Relaxed structures: BaCu3O4

In BaCu3O4, every Cu atom was replaced by Ni or Zn. Each began in the structure of BaCu3O4, and the atoms and the lattice relaxed within its symmetry.

BaCu3O4 (Cmmm), spin-polarized, relaxed in N12 (VASP):
{"group": "Cmmm", "cell": {"a": 5.483, "b": 10.965, "c": 3.945}, "sites": [["Ba", "2a", 0, 0, 0], ["Cu", "2c", 0, 0.5, 0.5], ["Cu", "4j", 0, 0.2474, 0.5], ["O", "8q", 0.2449, 0.3715, 0.5]]}

BaZn3O4 (Cmmm), relaxed in PBEsol (our DFT code):
{"group": "Cmmm", "cell": {"a": 5.684, "b": 11.335, "c": 3.803}, "sites": [["Ba", "2a", 0, 0, 0], ["O", "8q", 0.245, 0.3734, 0.5], ["Zn", "2c", 0, 0.5, 0.5], ["Zn", "4j", 0, 0.2494, 0.5]]}

BaZn3O4 (Cmmm), relaxed in N12 (VASP):
{"group": "Cmmm", "cell": {"a": 5.684, "b": 11.338, "c": 3.831}, "sites": [["Ba", "2a", 0, 0, 0], ["O", "8q", 0.2451, 0.3734, 0.5], ["Zn", "2c", 0, 0.5, 0.5], ["Zn", "4j", 0, 0.2493, 0.5]]}

BaZn3O4 (Cmmm), relaxed in HSE12s (our DFT code):
{"group": "Cmmm", "cell": {"a": 5.68, "b": 11.331, "c": 3.856}, "sites": [["Ba", "2a", 0, 0, 0], ["O", "8q", 0.2444, 0.3732, 0.5], ["Zn", "2c", 0, 0.5, 0.5], ["Zn", "4j", 0, 0.2489, 0.5]]}

BaNi3O4 (Cmmm), held on the lattice of BaCu3O4, spin-polarized, relaxed in r2SCAN (our DFT code):
{"group": "Cmmm", "cell": {"a": 5.507, "b": 10.974, "c": 3.954}, "sites": [["Ba", "2a", 0, 0, 0], ["Ni", "2c", 0, 0.5, 0.5], ["Ni", "4j", 0, 0.2464, 0.5], ["O", "8q", 0.2386, 0.3652, 0.5]]}

BaNi3O4 (Cmmm), held on the lattice of BaCu3O4, spin-polarized, relaxed in PBEsol (our DFT code):
{"group": "Cmmm", "cell": {"a": 5.47, "b": 10.943, "c": 3.932}, "sites": [["Ba", "2a", 0, 0, 0], ["Ni", "2c", 0, 0.5, 0.5], ["Ni", "4j", 0, 0.2445, 0.5], ["O", "8q", 0.2353, 0.3658, 0.5]]}
